Relaxed structures: Au2Cu13

In Au2Cu13, one Au atom in 4 was replaced by Li or Hg. All runs used one cell of 30 atoms, in which the atoms and the lattice relaxed.

Au2Cu13 (P-1), relaxed in HISS:
{"group": "P-1", "cell": {"a": 5.826, "b": 5.889, "c": 6.455, "alpha": 68.25, "beta": 68.79, "gamma": 83.93}, "sites": [["Au", "2i", 0.1405, 0.4649, 0.7904], ["Cu", "1a", 0, 0, 0], ["Cu", "2i", 0.069, 0.7445, 0.3961], ["Cu", "2i", 0.2039, 0.1931, 0.2031], ["Cu", "2i", 0.2696, 0.939, 0.5989], ["Cu", "2i", 0.3418, 0.6731, 0.9991], ["Cu", "2i", 0.3945, 0.3935, 0.3949], ["Cu", "2i", 0.4738, 0.1279, 0.7974]]}

Li substituting for Au in Au2Cu13 (P-1), 1 in 4, relaxed in r2SCAN:
30
Lattice="-1.7158 3.6419 -5.5142 3.4426 -2.0927 -5.4994 -6.3435 -5.7668 0.0042" pbc="T T T"
Cu -2.861 -2.666 -9.87
Cu -3.463 -4.852 -8.852
Cu -5.22 -3.048 -8.805
Cu -1.191 -1.072 -8.796
Cu -1.717 -3.263 -7.701
Cu -3.429 -1.433 -7.662
Cu 0.574 0.53 -7.676
Au -2.298 -5.621 -6.673
Cu -4.068 -3.641 -6.644
Cu -5.717 -1.815 -6.627
Cu -0.015 -1.759 -6.617
Li -1.713 0.153 -6.618
Cu -6.277 -4.014 -5.526
Cu -0.527 -3.966 -5.483
Cu -2.304 -2.073 -5.517
Cu -4.081 -0.239 -5.514
Cu 1.646 -0.227 -5.526
Cu -1.711 3.63 -5.528
Cu -4.642 -2.411 -4.388
Cu 1.117 -2.424 -4.379
Cu -0.555 -0.602 -4.398
Au -2.294 1.348 -4.435
Au -2.915 -4.342 -4.329
Cu -5.263 -4.789 -3.356
Cu -1.114 -2.755 -3.274
Cu -2.894 -0.929 -3.303
Cu 0.586 -1.218 -2.186
Cu -1.181 0.62 -2.193
Cu -3.384 -3.092 -2.141
Cu -1.747 -1.543 -1.13

Li substituting for Au in Au2Cu13 (P-1), 1 in 4, relaxed in PBEsol:
30
Lattice="-1.7109 3.6237 -5.486 3.4291 -2.0852 -5.4721 -6.3182 -5.7385 0.0016" pbc="T T T"
Cu -2.852 -2.656 -9.823
Cu -3.452 -4.836 -8.806
Cu -5.199 -3.033 -8.764
Cu -1.186 -1.069 -8.754
Cu -1.712 -3.253 -7.662
Cu -3.417 -1.427 -7.627
Cu 0.571 0.524 -7.64
Au -2.29 -5.595 -6.636
Cu -4.051 -3.626 -6.609
Cu -5.697 -1.804 -6.597
Cu -0.014 -1.751 -6.586
Li -1.708 0.15 -6.587
Cu -6.257 -3.998 -5.499
Cu -0.528 -3.951 -5.458
Cu -2.296 -2.063 -5.49
Cu -4.064 -0.236 -5.489
Cu 1.644 -0.225 -5.497
Cu -1.707 3.611 -5.499
Cu -4.625 -2.404 -4.367
Cu 1.113 -2.415 -4.358
Cu -0.554 -0.595 -4.378
Au -2.288 1.342 -4.412
Au -2.901 -4.323 -4.313
Cu -5.237 -4.763 -3.337
Cu -1.111 -2.744 -3.26
Cu -2.884 -0.924 -3.287
Cu 0.583 -1.213 -2.174
Cu -1.175 0.62 -2.183
Cu -3.377 -3.081 -2.136
Cu -1.74 -1.539 -1.124

Li substituting for Au in Au2Cu13 (P-1), 1 in 4, relaxed in HISS:
30
Lattice="-1.7329 3.6807 -5.5953 3.4861 -2.1178 -5.5849 -6.4185 -5.8314 0.0059" pbc="T T T"
Cu -2.894 -2.701 -10.026
Cu -3.498 -4.924 -8.973
Cu -5.272 -3.077 -8.937
Cu -1.193 -1.094 -8.934
Cu -1.74 -3.317 -7.815
Cu -3.468 -1.454 -7.793
Cu 0.591 0.536 -7.801
Au -2.325 -5.691 -6.759
Cu -4.11 -3.691 -6.73
Cu -5.783 -1.834 -6.723
Cu -0.01 -1.779 -6.717
Li -1.732 0.156 -6.71
Cu -6.358 -4.066 -5.598
Cu -0.543 -4.021 -5.575
Cu -2.334 -2.104 -5.601
Cu -4.121 -0.237 -5.597
Cu 1.684 -0.222 -5.605
Cu -1.728 3.665 -5.609
Cu 1.131 -2.455 -4.452
Cu -4.687 -2.446 -4.451
Cu -0.558 -0.595 -4.463
Au -2.325 1.371 -4.495
Au -2.938 -4.396 -4.404
Cu -5.303 -4.827 -3.389
Cu -1.137 -2.786 -3.333
Cu -2.923 -0.93 -3.349
Cu -3.442 -3.137 -2.19
Cu 0.595 -1.229 -2.223
Cu -1.186 0.637 -2.231
Cu -1.771 -1.566 -1.141

Li substituting for Au in Au2Cu13 (P-1), 1 in 4, relaxed in HSE06:
30
Lattice="-1.7406 3.6825 -5.5944 3.4887 -2.1219 -5.5821 -6.4261 -5.8328 0.0003" pbc="T T T"
Cu -2.903 -2.703 -10.026
Cu -3.508 -4.926 -8.977
Cu -5.285 -3.08 -8.938
Cu -1.201 -1.094 -8.931
Cu -1.745 -3.317 -7.817
Cu -3.477 -1.454 -7.79
Cu 0.584 0.533 -7.797
Au -2.331 -5.694 -6.763
Cu -4.12 -3.693 -6.734
Cu -5.796 -1.834 -6.725
Cu -0.014 -1.782 -6.716
Li -1.739 0.155 -6.71
Cu -6.371 -4.068 -5.604
Cu -0.545 -4.024 -5.574
Cu -2.338 -2.104 -5.602
Cu -4.13 -0.237 -5.598
Cu 1.681 -0.225 -5.603
Cu -1.736 3.667 -5.608
Cu -4.697 -2.446 -4.455
Cu -0.562 -0.597 -4.464
Au -2.331 1.37 -4.497
Au -2.945 -4.398 -4.405
Cu 1.131 -2.458 -4.45
Cu -5.313 -4.831 -3.396
Cu -2.93 -0.932 -3.35
Cu -1.138 -2.79 -3.332
Cu -3.445 -3.138 -2.189
Cu 0.594 -1.232 -2.223
Cu -1.19 0.637 -2.231
Cu -1.772 -1.568 -1.144

Hg substituting for Au in Au2Cu13 (P-1), 1 in 4, relaxed in r2SCAN:
30
Lattice="-1.7078 3.6765 -5.561 3.4594 -2.1125 -5.5563 -6.3798 -5.8438 0.0099" pbc="T T T"
Cu 1.749 1.562 -11.115
Cu -2.877 -2.734 -9.978
Cu -1.223 -1.166 -8.962
Cu -3.454 -4.9 -8.919
Cu -5.227 -3.087 -8.881
Cu -1.717 -3.34 -7.782
Cu -3.494 -1.54 -7.752
Cu 0.683 0.584 -7.731
Au -2.308 -5.698 -6.727
Cu -4.072 -3.696 -6.68
Cu -5.742 -1.852 -6.676
Cu 0.039 -1.835 -6.675
Hg -1.7 0.124 -6.745
Cu -0.535 -4.029 -5.559
Cu -2.325 -2.155 -5.555
Cu -4.12 -0.263 -5.553
Cu 1.673 -0.228 -5.55
Cu -6.285 -4.035 -5.537
Au -2.928 -4.409 -4.37
Cu -4.65 -2.452 -4.423
Cu 1.112 -2.431 -4.426
Cu -0.543 -0.579 -4.402
Au -2.323 1.421 -4.368
Cu -5.276 -4.839 -3.369
Cu -1.16 -2.752 -3.39
Cu -2.909 -0.939 -3.329
Cu -3.411 -3.134 -2.175
Cu 0.606 -1.174 -2.229
Cu -1.165 0.626 -2.184
Cu -1.774 -1.544 -1.13

Hg substituting for Au in Au2Cu13 (P-1), 1 in 4, relaxed in PBEsol:
30
Lattice="-1.7002 3.6569 -5.5329 3.4443 -2.1049 -5.5307 -6.3461 -5.8113 0.0091" pbc="T T T"
Cu 1.742 1.551 -11.062
Cu -2.86 -2.719 -9.931
Cu -3.435 -4.882 -8.874
Cu -1.211 -1.155 -8.913
Cu -5.198 -3.07 -8.84
Cu -1.707 -3.326 -7.744
Cu -3.473 -1.526 -7.718
Cu 0.675 0.573 -7.699
Au -2.294 -5.668 -6.691
Hg -1.691 0.124 -6.707
Cu -4.049 -3.679 -6.649
Cu -5.713 -1.838 -6.645
Cu 0.04 -1.824 -6.647
Cu -6.254 -4.016 -5.511
Cu -0.532 -4.012 -5.533
Cu -2.312 -2.144 -5.529
Cu -4.096 -0.258 -5.525
Cu 1.668 -0.227 -5.525
Au -2.91 -4.388 -4.355
Cu -4.626 -2.442 -4.4
Cu 1.109 -2.424 -4.404
Cu -0.54 -0.576 -4.382
Au -2.31 1.411 -4.353
Cu -1.153 -2.744 -3.37
Cu -5.245 -4.809 -3.349
Cu -2.893 -0.933 -3.314
Cu -3.397 -3.122 -2.169
Cu 0.602 -1.171 -2.216
Cu -1.157 0.628 -2.177
Cu -1.764 -1.538 -1.124

Hg substituting for Au in Au2Cu13 (P-1), 1 in 4, relaxed in HISS:
30
Lattice="-1.7206 3.7152 -5.6471 3.5049 -2.1377 -5.6503 -6.4322 -5.8908 0.0209" pbc="T T T"
Cu -2.883 -2.747 -10.136
Cu -1.199 -1.162 -9.081
Cu -3.471 -4.955 -9.043
Cu -5.253 -3.097 -9.014
Cu -1.721 -3.382 -7.903
Cu -3.507 -1.534 -7.883
Cu 0.681 0.576 -7.877
Au -2.314 -5.751 -6.815
Cu -4.096 -3.734 -6.775
Cu -5.785 -1.852 -6.773
Cu 0.052 -1.845 -6.785
Hg -1.71 0.126 -6.833
Cu -6.341 -4.073 -5.618
Cu -0.537 -4.076 -5.647
Cu -2.333 -2.173 -5.638
Cu 3.503 -2.138 -5.649
Cu -4.138 -0.247 -5.627
Cu 1.711 -0.224 -5.64
Cu -4.681 -2.476 -4.487
Cu 1.135 -2.464 -4.498
Cu -0.539 -0.579 -4.478
Au -2.336 1.44 -4.452
Au -2.939 -4.445 -4.45
Cu -5.297 -4.868 -3.395
Cu -1.168 -2.79 -3.427
Cu -2.924 -0.932 -3.377
Cu 0.609 -1.198 -2.265
Cu -3.453 -3.17 -2.221
Cu -1.167 0.648 -2.233
Cu -1.789 -1.562 -1.139

Hg substituting for Au in Au2Cu13 (P-1), 1 in 4, relaxed in HSE06:
30
Lattice="-1.7252 3.7167 -5.6489 3.5087 -2.1381 -5.6501 -6.4457 -5.8956 0.0184" pbc="T T T"
Cu -2.894 -2.749 -10.139
Cu -1.207 -1.165 -9.088
Cu -3.481 -4.957 -9.048
Cu -5.268 -3.102 -9.017
Cu -1.728 -3.382 -7.906
Cu -3.518 -1.539 -7.885
Cu 0.683 0.578 -7.875
Au -2.323 -5.754 -6.821
Cu -4.107 -3.736 -6.778
Cu -5.799 -1.855 -6.776
Cu 0.049 -1.847 -6.785
Hg -1.715 0.126 -6.838
Cu -6.355 -4.076 -5.621
Cu -0.541 -4.077 -5.648
Cu -2.341 -2.175 -5.641
Cu 3.506 -2.139 -5.648
Cu -4.15 -0.25 -5.631
Cu 1.71 -0.224 -5.64
Cu -4.692 -2.478 -4.49
Cu 1.135 -2.465 -4.499
Cu -0.542 -0.579 -4.477
Au -2.948 -4.449 -4.449
Au -2.342 1.44 -4.45
Cu -5.311 -4.872 -3.402
Cu -1.171 -2.79 -3.432
Cu -2.931 -0.935 -3.378
Cu 0.611 -1.196 -2.266
Cu -3.459 -3.172 -2.22
Cu -1.17 0.646 -2.231
Cu -1.793 -1.563 -1.14
